Tetragonal Y4AlP5 from first principles

Y4AlP5 was modelled from Y4ScSb5 (I4/m) by replacing Sc by Al, then replacing Sb by P.

Structure relaxed by r2SCAN in the program VASP. Relaxed separately: PBEsol (VASP) and the machine-learned potential PET-OMAD-S.

Computing times, on virtual CPUs of a shared Intel Xeon server
Method | k-points | One run
r2SCAN (VASP) | 6×6×6 | 2.9 min on 4 CPUs
PBEsol (VASP) | 6×6×6 | 2.5 min on 2 CPUs
HSE06 (VASP) | 6×6×6 | 34 min on 16 CPUs
PET-OMAD-S | n/a | under 1 s on 1 CPU
One run is the wall time to compute the 10-atom cell from scratch, at fixed geometry with those k-points, plus any analysis of its bands, orbitals and charges, which differs between methods. HSE06 (VASP) takes its exact exchange from every second k-point along each axis.

A machine-learned potential finds that this structure, once disturbed, distorts and gains at least 6 meV per atom. The formation energy's elemental references include orthorhombic P. The density of states is a broadened average over interpolated bands, and can be 20% or more from the value at the Fermi level itself.

The crystal is tetragonal (I4/m). Its primitive cell in extended XYZ format, in Å:
10
Lattice="-4.3942 4.3942 2.818 4.3942 -4.3942 2.818 4.3942 4.3942 -2.818" pbc="T T T"
Al 0 0 0
Y 3.563 1.766 0
Y 0.831 2.628 2.818
Y 1.766 5.225 0
Y 2.628 -0.831 2.818
P 0 0 2.818
P 6.294 0.831 0
P -1.9 3.563 2.818
P 0.831 2.494 0
P 3.563 1.9 2.818

At 0 K, PET-OMAD-S finds it unstable, with imaginary vibration at the zone centre (down to 99i cm⁻¹).

Formation energy (eV/atom): r2SCAN gives −1.475, PBEsol gives −1.306, PET-OMAD-S gives −1.328
Volume per atom (Å³): r2SCAN gives 21.77, PBEsol gives 20.99, PET-OMAD-S gives 21.04
Bulk modulus (GPa): PET-OMAD-S gives 90
Density of states at E_F (states/eV per atom): r2SCAN gives 0.06, PBEsol gives 0.12

It has no band gap in r2SCAN, and the states at the Fermi level are mainly Y d and P p. It has none in HSE06 either.